Relaxed structures: CdHg2Zn2Se5

Biaxial strain was applied to CdHg2Zn2Se5 in the (001) plane. Positive strain is tensile. Indices refer to the conventional cell of the ordered crystal (I-4m2). The atoms and the rest of the lattice relaxed, so that the only stress is the imposed one.

CdHg2Zn2Se5 (I-4m2), relaxed in r2SCAN+SOC (our DFT code):
{"group": "I-4m2", "cell": {"a": 4.19, "c": 30.064}, "sites": [["Cd", "2b", 0, 0, 0.5], ["Hg", "4e", 0, 0, 0.1074], ["Se", "2c", 0, 0.5, 0.25], ["Se", "4f", 0, 0.5, 0.0533], ["Se", "4f", 0, 0.5, 0.6616], ["Zn", "4e", 0, 0, 0.2945]]}

CdHg2Zn2Se5 (I-4m2), relaxed in CAM-B3LYP (our DFT code):
{"group": "I-4m2", "cell": {"a": 4.211, "c": 30.213}, "sites": [["Cd", "2b", 0, 0, 0.5], ["Hg", "4e", 0, 0, 0.1068], ["Se", "2c", 0, 0.5, 0.25], ["Se", "4f", 0, 0.5, 0.0529], ["Se", "4f", 0, 0.5, 0.6607], ["Zn", "4e", 0, 0, 0.2949]]}

CdHg2Zn2Se5 (I-4m2), relaxed in vdW-DF-cx (SIESTA):
{"group": "I-4m2", "cell": {"a": 4.199, "c": 29.716}, "sites": [["Cd", "2b", 0, 0, 0.5], ["Hg", "4e", 0, 0, 0.1072], ["Se", "2c", 0, 0.5, 0.25], ["Se", "4f", 0, 0.5, 0.0533], ["Se", "4f", 0, 0.5, 0.6617], ["Zn", "4e", 0, 0, 0.2942]]}

CdHg2Zn2Se5 (I-4m2), -2% biaxial strain in the (001) plane, relaxed in r2SCAN (our DFT code):
{"group": "I-4m2", "cell": {"a": 4.11, "c": 30.942}, "sites": [["Cd", "2b", 0, 0, 0.5], ["Hg", "4e", 0, 0, 0.1073], ["Se", "2c", 0, 0.5, 0.25], ["Se", "4f", 0, 0.5, 0.0531], ["Se", "4f", 0, 0.5, 0.6618], ["Zn", "4e", 0, 0, 0.2944]]}

CdHg2Zn2Se5 (I-4m2), -2% biaxial strain in the (001) plane, relaxed in PBEsol (our DFT code):
{"group": "I-4m2", "cell": {"a": 4.086, "c": 30.661}, "sites": [["Cd", "2b", 0, 0, 0.5], ["Hg", "4e", 0, 0, 0.1071], ["Se", "2c", 0, 0.5, 0.25], ["Se", "4f", 0, 0.5, 0.053], ["Se", "4f", 0, 0.5, 0.6614], ["Zn", "4e", 0, 0, 0.2946]]}

CdHg2Zn2Se5 (I-4m2), -2% biaxial strain in the (001) plane, relaxed in r2SCAN+SOC (our DFT code):
{"group": "I-4m2", "cell": {"a": 4.107, "c": 30.855}, "sites": [["Cd", "2b", 0, 0, 0.5], ["Hg", "4e", 0, 0, 0.1073], ["Se", "2c", 0, 0.5, 0.25], ["Se", "4f", 0, 0.5, 0.0532], ["Se", "4f", 0, 0.5, 0.6614], ["Zn", "4e", 0, 0, 0.2946]]}

CdHg2Zn2Se5 (I-4m2), -2% biaxial strain in the (001) plane, relaxed in CAM-B3LYP (our DFT code):
{"group": "I-4m2", "cell": {"a": 4.128, "c": 30.947}, "sites": [["Cd", "2b", 0, 0, 0.5], ["Hg", "4e", 0, 0, 0.1067], ["Se", "2c", 0, 0.5, 0.25], ["Se", "4f", 0, 0.5, 0.0528], ["Se", "4f", 0, 0.5, 0.6606], ["Zn", "4e", 0, 0, 0.2949]]}

CdHg2Zn2Se5 (I-4m2), -2% biaxial strain in the (001) plane, relaxed in vdW-DF-cx (SIESTA):
{"group": "I-4m2", "cell": {"a": 4.113, "c": 30.603}, "sites": [["Cd", "2b", 0, 0, 0.5], ["Hg", "4e", 0, 0, 0.1069], ["Se", "2c", 0, 0.5, 0.25], ["Se", "4f", 0, 0.5, 0.0531], ["Se", "4f", 0, 0.5, 0.6613], ["Zn", "4e", 0, 0, 0.2944]]}

CdHg2Zn2Se5 (I-4m2), -1% biaxial strain in the (001) plane, relaxed in r2SCAN (our DFT code):
{"group": "I-4m2", "cell": {"a": 4.152, "c": 30.55}, "sites": [["Cd", "2b", 0, 0, 0.5], ["Hg", "4e", 0, 0, 0.1074], ["Se", "2c", 0, 0.5, 0.25], ["Se", "4f", 0, 0.5, 0.0531], ["Se", "4f", 0, 0.5, 0.6619], ["Zn", "4e", 0, 0, 0.2944]]}

CdHg2Zn2Se5 (I-4m2), -1% biaxial strain in the (001) plane, relaxed in PBEsol (our DFT code):
{"group": "I-4m2", "cell": {"a": 4.127, "c": 30.267}, "sites": [["Cd", "2b", 0, 0, 0.5], ["Hg", "4e", 0, 0, 0.1072], ["Se", "2c", 0, 0.5, 0.25], ["Se", "4f", 0, 0.5, 0.053], ["Se", "4f", 0, 0.5, 0.6615], ["Zn", "4e", 0, 0, 0.2945]]}

CdHg2Zn2Se5 (I-4m2), -1% biaxial strain in the (001) plane, relaxed in r2SCAN+SOC (our DFT code):
{"group": "I-4m2", "cell": {"a": 4.148, "c": 30.463}, "sites": [["Cd", "2b", 0, 0, 0.5], ["Hg", "4e", 0, 0, 0.1073], ["Se", "2c", 0, 0.5, 0.25], ["Se", "4f", 0, 0.5, 0.0533], ["Se", "4f", 0, 0.5, 0.6615], ["Zn", "4e", 0, 0, 0.2946]]}

CdHg2Zn2Se5 (I-4m2), -1% biaxial strain in the (001) plane, relaxed in CAM-B3LYP (our DFT code):
{"group": "I-4m2", "cell": {"a": 4.17, "c": 30.58}, "sites": [["Cd", "2b", 0, 0, 0.5], ["Hg", "4e", 0, 0, 0.1067], ["Se", "2c", 0, 0.5, 0.25], ["Se", "4f", 0, 0.5, 0.0528], ["Se", "4f", 0, 0.5, 0.6607], ["Zn", "4e", 0, 0, 0.2949]]}

CdHg2Zn2Se5 (I-4m2), -1% biaxial strain in the (001) plane, relaxed in vdW-DF-cx (SIESTA):
{"group": "I-4m2", "cell": {"a": 4.155, "c": 30.171}, "sites": [["Cd", "2b", 0, 0, 0.5], ["Hg", "4e", 0, 0, 0.107], ["Se", "2c", 0, 0.5, 0.25], ["Se", "4f", 0, 0.5, 0.0532], ["Se", "4f", 0, 0.5, 0.6615], ["Zn", "4e", 0, 0, 0.2943]]}

CdHg2Zn2Se5 (I-4m2), +1% biaxial strain in the (001) plane, relaxed in r2SCAN (our DFT code):
{"group": "I-4m2", "cell": {"a": 4.236, "c": 29.745}, "sites": [["Cd", "2b", 0, 0, 0.5], ["Hg", "4e", 0, 0, 0.1076], ["Se", "2c", 0, 0.5, 0.25], ["Se", "4f", 0, 0.5, 0.0531], ["Se", "4f", 0, 0.5, 0.6621], ["Zn", "4e", 0, 0, 0.2943]]}

CdHg2Zn2Se5 (I-4m2), +1% biaxial strain in the (001) plane, relaxed in PBEsol (our DFT code):
{"group": "I-4m2", "cell": {"a": 4.211, "c": 29.459}, "sites": [["Cd", "2b", 0, 0, 0.5], ["Hg", "4e", 0, 0, 0.1073], ["Se", "2c", 0, 0.5, 0.25], ["Se", "4f", 0, 0.5, 0.0531], ["Se", "4f", 0, 0.5, 0.6617], ["Zn", "4e", 0, 0, 0.2944]]}

CdHg2Zn2Se5 (I-4m2), +1% biaxial strain in the (001) plane, relaxed in r2SCAN+SOC (our DFT code):
{"group": "I-4m2", "cell": {"a": 4.232, "c": 29.659}, "sites": [["Cd", "2b", 0, 0, 0.5], ["Hg", "4e", 0, 0, 0.1075], ["Se", "2c", 0, 0.5, 0.25], ["Se", "4f", 0, 0.5, 0.0533], ["Se", "4f", 0, 0.5, 0.6617], ["Zn", "4e", 0, 0, 0.2944]]}

CdHg2Zn2Se5 (I-4m2), +1% biaxial strain in the (001) plane, relaxed in CAM-B3LYP (our DFT code):
{"group": "I-4m2", "cell": {"a": 4.254, "c": 29.835}, "sites": [["Cd", "2b", 0, 0, 0.5], ["Hg", "4e", 0, 0, 0.1068], ["Se", "2c", 0, 0.5, 0.25], ["Se", "4f", 0, 0.5, 0.0529], ["Se", "4f", 0, 0.5, 0.6608], ["Zn", "4e", 0, 0, 0.2948]]}

CdHg2Zn2Se5 (I-4m2), +1% biaxial strain in the (001) plane, relaxed in vdW-DF-cx (SIESTA):
{"group": "I-4m2", "cell": {"a": 4.239, "c": 29.269}, "sites": [["Cd", "2b", 0, 0, 0.5], ["Hg", "4e", 0, 0, 0.1074], ["Se", "2c", 0, 0.5, 0.25], ["Se", "4f", 0, 0.5, 0.0534], ["Se", "4f", 0, 0.5, 0.6619], ["Zn", "4e", 0, 0, 0.294]]}

CdHg2Zn2Se5 (I-4m2), +2% biaxial strain in the (001) plane, relaxed in r2SCAN (our DFT code):
{"group": "I-4m2", "cell": {"a": 4.277, "c": 29.331}, "sites": [["Cd", "2b", 0, 0, 0.5], ["Hg", "4e", 0, 0, 0.1076], ["Se", "2c", 0, 0.5, 0.25], ["Se", "4f", 0, 0.5, 0.0532], ["Se", "4f", 0, 0.5, 0.6622], ["Zn", "4e", 0, 0, 0.2942]]}

CdHg2Zn2Se5 (I-4m2), +2% biaxial strain in the (001) plane, relaxed in PBEsol (our DFT code):
{"group": "I-4m2", "cell": {"a": 4.252, "c": 29.044}, "sites": [["Cd", "2b", 0, 0, 0.5], ["Hg", "4e", 0, 0, 0.1074], ["Se", "2c", 0, 0.5, 0.25], ["Se", "4f", 0, 0.5, 0.0531], ["Se", "4f", 0, 0.5, 0.6618], ["Zn", "4e", 0, 0, 0.2943]]}

CdHg2Zn2Se5 (I-4m2), +2% biaxial strain in the (001) plane, relaxed in r2SCAN+SOC (our DFT code):
{"group": "I-4m2", "cell": {"a": 4.274, "c": 29.245}, "sites": [["Cd", "2b", 0, 0, 0.5], ["Hg", "4e", 0, 0, 0.1076], ["Se", "2c", 0, 0.5, 0.25], ["Se", "4f", 0, 0.5, 0.0534], ["Se", "4f", 0, 0.5, 0.6618], ["Zn", "4e", 0, 0, 0.2944]]}

CdHg2Zn2Se5 (I-4m2), +2% biaxial strain in the (001) plane, relaxed in CAM-B3LYP (our DFT code):
{"group": "I-4m2", "cell": {"a": 4.296, "c": 29.457}, "sites": [["Cd", "2b", 0, 0, 0.5], ["Hg", "4e", 0, 0, 0.1069], ["Se", "2c", 0, 0.5, 0.25], ["Se", "4f", 0, 0.5, 0.0529], ["Se", "4f", 0, 0.5, 0.6608], ["Zn", "4e", 0, 0, 0.2948]]}

CdHg2Zn2Se5 (I-4m2), +2% biaxial strain in the (001) plane, relaxed in vdW-DF-cx (SIESTA):
{"group": "I-4m2", "cell": {"a": 4.281, "c": 28.78}, "sites": [["Cd", "2b", 0, 0, 0.5], ["Hg", "4e", 0, 0, 0.1076], ["Se", "2c", 0, 0.5, 0.25], ["Se", "4f", 0, 0.5, 0.0535], ["Se", "4f", 0, 0.5, 0.6622], ["Zn", "4e", 0, 0, 0.2937]]}

CdHg2Zn2Se5 (I-4m2), +2% biaxial strain in the (001) plane, other dimensions held, relaxed in r2SCAN (our DFT code):
{"group": "I-4m2", "cell": {"a": 4.277, "c": 30.151}, "sites": [["Cd", "2b", 0, 0, 0.5], ["Hg", "4e", 0, 0, 0.1074], ["Se", "2c", 0, 0.5, 0.25], ["Se", "4f", 0, 0.5, 0.0531], ["Se", "4f", 0, 0.5, 0.6619], ["Zn", "4e", 0, 0, 0.2944]]}

CdHg2Zn2Se5 (I-4m2), +2% biaxial strain in the (001) plane, other dimensions held, relaxed in PBEsol (our DFT code):
{"group": "I-4m2", "cell": {"a": 4.252, "c": 29.867}, "sites": [["Cd", "2b", 0, 0, 0.5], ["Hg", "4e", 0, 0, 0.1072], ["Se", "2c", 0, 0.5, 0.25], ["Se", "4f", 0, 0.5, 0.053], ["Se", "4f", 0, 0.5, 0.6615], ["Zn", "4e", 0, 0, 0.2945]]}

CdHg2Zn2Se5 (I-4m2), +2% biaxial strain in the (001) plane, other dimensions held, relaxed in r2SCAN+SOC (our DFT code):
{"group": "I-4m2", "cell": {"a": 4.274, "c": 30.063}, "sites": [["Cd", "2b", 0, 0, 0.5], ["Hg", "4e", 0, 0, 0.1073], ["Se", "2c", 0, 0.5, 0.25], ["Se", "4f", 0, 0.5, 0.0533], ["Se", "4f", 0, 0.5, 0.6615], ["Zn", "4e", 0, 0, 0.2945]]}

CdHg2Zn2Se5 (I-4m2), +2% biaxial strain in the (001) plane, other dimensions held, relaxed in CAM-B3LYP (our DFT code):
{"group": "I-4m2", "cell": {"a": 4.296, "c": 30.212}, "sites": [["Cd", "2b", 0, 0, 0.5], ["Hg", "4e", 0, 0, 0.1067], ["Se", "2c", 0, 0.5, 0.25], ["Se", "4f", 0, 0.5, 0.0528], ["Se", "4f", 0, 0.5, 0.6605], ["Zn", "4e", 0, 0, 0.2949]]}

CdHg2Zn2Se5 (I-4m2), +2% biaxial strain in the (001) plane, other dimensions held, relaxed in vdW-DF-cx (SIESTA):
{"group": "I-4m2", "cell": {"a": 4.281, "c": 29.728}, "sites": [["Cd", "2b", 0, 0, 0.5], ["Hg", "4e", 0, 0, 0.1072], ["Se", "2c", 0, 0.5, 0.25], ["Se", "4f", 0, 0.5, 0.0534], ["Se", "4f", 0, 0.5, 0.6615], ["Zn", "4e", 0, 0, 0.2942]]}
